Relaxed structures: NaN3

In NaN3, a fraction x of the Na atoms was replaced by K. Every composition used one cell of 12 atoms with 3 of these sites, and the atoms and the lattice relaxed.

NaN3 (C2/m), relaxed in LDA (CP2K):
{"group": "C2/m", "cell": {"a": 5.841, "b": 3.562, "c": 5.005, "beta": 102.28}, "sites": [["N", "2d", 0, 0.5, 0.5], ["N", "4i", 0.1163, 0.5, 0.7248], ["Na", "2a", 0, 0, 0]]}

KNa2N9 (C2/m), relaxed in LDA (CP2K):
{"group": "C2/m", "cell": {"a": 6.189, "b": 11.045, "c": 5.256, "beta": 106.28}, "sites": [["K", "2a", 0, 0, 0], ["N", "2d", 0, 0.5, 0.5], ["N", "4h", 0, 0.185, 0.5], ["N", "4i", 0.067, 0.5, 0.7344], ["N", "8j", 0.1186, 0.1849, 0.7207], ["Na", "4g", 0, 0.3334, 0]]}

KN3 (C2/m), relaxed in PBEsol (VASP) (doubtful):
{"group": "C2/m", "cell": {"a": 7.206, "b": 4.156, "c": 5.898, "beta": 114.03}, "sites": [["K", "2a", 0, 0, 0], ["N", "2d", 0, 0.5, 0.5], ["N", "4i", 0.0735, 0.5, 0.7199]]}

KN3 (C2/m), relaxed in LDA (CP2K):
{"group": "C2/m", "cell": {"a": 6.898, "b": 3.981, "c": 5.82, "beta": 113.28}, "sites": [["K", "2a", 0, 0, 0], ["N", "2d", 0, 0.5, 0.5], ["N", "4i", 0.0741, 0.5, 0.7222]]}
